Relaxed structures: Zr2Cu2Si2AsP

In Zr2Cu2Si2AsP, one Cu atom in 8 was replaced by Mn, Fe or Pt. All runs used one cell of 32 atoms, in which the atoms and the lattice relaxed.

Zr2Cu2Si2AsP (P4mm), relaxed in PBEsol:
{"group": "P4mm", "cell": {"a": 3.598, "c": 9.435}, "sites": [["As", "1a", 0, 0, 0.5529], ["Cu", "2c", 0, 0.5, 0.7361], ["P", "1b", 0.5, 0.5, 0.9019], ["Si", "2c", 0, 0.5, 0.2256], ["Zr", "1a", 0, 0, 0.9978], ["Zr", "1b", 0.5, 0.5, 0.4526]]}

Zr2Cu2Si2AsP (P4mm), relaxed in HSE06:
{"group": "P4mm", "cell": {"a": 3.611, "c": 9.594}, "sites": [["As", "1a", 0, 0, 0.552], ["Cu", "2c", 0, 0.5, 0.7358], ["P", "1b", 0.5, 0.5, 0.9038], ["Si", "2c", 0, 0.5, 0.2256], ["Zr", "1a", 0, 0, 0.0008], ["Zr", "1b", 0.5, 0.5, 0.4496]]}

Mn substituting for Cu in Zr2Cu2Si2AsP (P4mm), 1 in 8, spin-polarized, relaxed in PBEsol:
32
Lattice="0 -7.2005 0 -7.2054 0 0 3.6027 -3.6002 -9.4164" pbc="T T T"
Si -3.603 -9.001 -7.291
Si 0 -9.001 -7.291
Si -1.801 -7.2 -7.291
Si 1.801 -7.2 -7.283
Si -3.603 -5.4 -7.291
Si 0 -5.4 -7.291
Si -1.801 -3.6 -7.298
Si 1.801 -3.6 -7.29
Zr -1.801 -8.99 -5.153
Zr 1.801 -9.007 -5.15
Zr -1.801 -5.411 -5.153
Zr 1.801 -5.394 -5.15
As -3.629 -7.2 -4.166
As 0.026 -7.2 -4.166
As -3.587 -3.6 -4.229
As -0.015 -3.6 -4.229
Mn -5.404 -7.2 -2.485
Cu -1.801 -7.2 -2.47
Cu -3.563 -5.367 -2.484
Cu -0.039 -5.367 -2.484
Cu -5.404 -3.6 -2.494
Cu -1.801 -3.6 -2.485
Cu -3.563 -1.833 -2.484
Cu -0.039 -1.833 -2.484
P -5.404 -5.432 -0.978
P -5.404 -1.768 -0.978
P -1.801 -5.385 -0.899
P -1.801 -1.816 -0.899
Zr -3.597 -7.2 -0.027
Zr -0.006 -7.2 -0.027
Zr -7.196 -3.6 -0.021
Zr -3.613 -3.6 -0.021

Fe substituting for Cu in Zr2Cu2Si2AsP (P4mm), 1 in 8, spin-polarized, relaxed in PBEsol:
32
Lattice="0 -7.1938 0 -7.1998 0 0 3.5999 -3.5969 -9.3908" pbc="T T T"
Si -3.601 -8.993 -7.271
Si 0.001 -8.993 -7.271
Si -1.8 -7.194 -7.271
Si 1.8 -7.194 -7.264
Si -3.601 -5.395 -7.271
Si 0.001 -5.395 -7.271
Si -1.8 -3.597 -7.277
Si 1.8 -3.597 -7.271
Zr -1.8 -8.978 -5.128
Zr 1.8 -8.995 -5.131
Zr -1.8 -5.409 -5.128
Zr 1.8 -5.392 -5.131
As -3.588 -3.597 -4.211
As -0.012 -3.597 -4.211
As -3.636 -7.194 -4.148
As 0.036 -7.194 -4.148
Fe -5.4 -7.194 -2.464
Cu -1.8 -7.194 -2.473
Cu -3.572 -5.377 -2.479
Cu -0.027 -5.377 -2.479
Cu -5.4 -3.597 -2.483
Cu -1.8 -3.597 -2.479
Cu -3.572 -1.817 -2.479
Cu -0.027 -1.817 -2.479
P -5.4 -5.437 -0.985
P -5.4 -1.757 -0.985
P -1.8 -5.382 -0.904
P -1.8 -1.811 -0.904
Zr -3.598 -7.194 -0.032
Zr -0.001 -7.194 -0.032
Zr -7.186 -3.597 -0.031
Zr -3.614 -3.597 -0.031

Pt substituting for Cu in Zr2Cu2Si2AsP (P4mm), 1 in 8, relaxed in PBEsol:
32
Lattice="0 -7.2105 0 -7.2169 0 0 3.6084 -3.6052 -9.4697" pbc="T T T"
Si -3.613 -9.018 -7.333
Si 0.005 -9.018 -7.333
Si -1.804 -7.21 -7.332
Si 1.804 -7.21 -7.333
Si -3.613 -5.403 -7.333
Si 0.005 -5.403 -7.333
Si -1.804 -3.605 -7.334
Si 1.804 -3.605 -7.33
Zr -1.804 -9.025 -5.184
Zr 1.804 -9.004 -5.192
Zr -1.804 -5.396 -5.184
Zr 1.804 -5.417 -5.192
As -3.591 -7.21 -4.299
As -0.017 -7.21 -4.299
As -3.618 -3.605 -4.228
As 0.01 -3.605 -4.228
Pt -5.413 -7.21 -2.501
Cu -1.804 -7.21 -2.523
Cu -3.559 -5.366 -2.499
Cu -0.05 -5.366 -2.499
Cu -5.413 -3.605 -2.462
Cu -1.804 -3.605 -2.497
Cu -3.559 -1.844 -2.499
Cu -0.05 -1.844 -2.499
P -5.413 -5.396 -0.879
P -1.804 -5.414 -0.929
P -5.413 -1.815 -0.879
P -1.804 -1.797 -0.929
Zr -7.212 -7.21 -0.011
Zr -3.613 -7.21 -0.011
Zr -3.607 -3.605 -0.02
Zr -0.002 -3.605 -0.02

Pt substituting for Cu in Zr2Cu2Si2AsP (P4mm), 1 in 8, relaxed in HSE06:
32
Lattice="0 -7.234 0 -7.2381 0 0 3.619 -3.617 -9.6187" pbc="T T T"
Zr -3.619 -7.234 -9.617
Zr 0 -7.234 -9.617
Zr -3.608 -3.617 -9.61
Zr -0.011 -3.617 -9.61
Si -3.624 -9.046 -7.449
Si 0.005 -9.046 -7.449
Si -1.81 -7.234 -7.449
Si 1.81 -7.234 -7.45
Si -3.624 -5.422 -7.449
Si 0.005 -5.422 -7.449
Si -1.81 -3.617 -7.449
Si 1.81 -3.617 -7.444
Zr -1.81 -9.05 -5.293
Zr 1.81 -9.031 -5.292
Zr -1.81 -5.418 -5.293
Zr 1.81 -5.437 -5.292
As -3.612 -7.234 -4.369
As -0.007 -7.234 -4.369
As -3.626 -3.617 -4.305
As 0.007 -3.617 -4.305
Cu -1.81 -7.234 -2.563
Pt -5.429 -7.234 -2.535
Cu -3.568 -5.383 -2.544
Cu -0.051 -5.383 -2.544
Cu -5.429 -3.617 -2.509
Cu -1.81 -3.617 -2.541
Cu -3.568 -1.851 -2.544
Cu -0.051 -1.851 -2.544
P -5.429 -5.425 -0.876
P -1.81 -5.43 -0.927
P -5.429 -1.809 -0.876
P -1.81 -1.804 -0.927
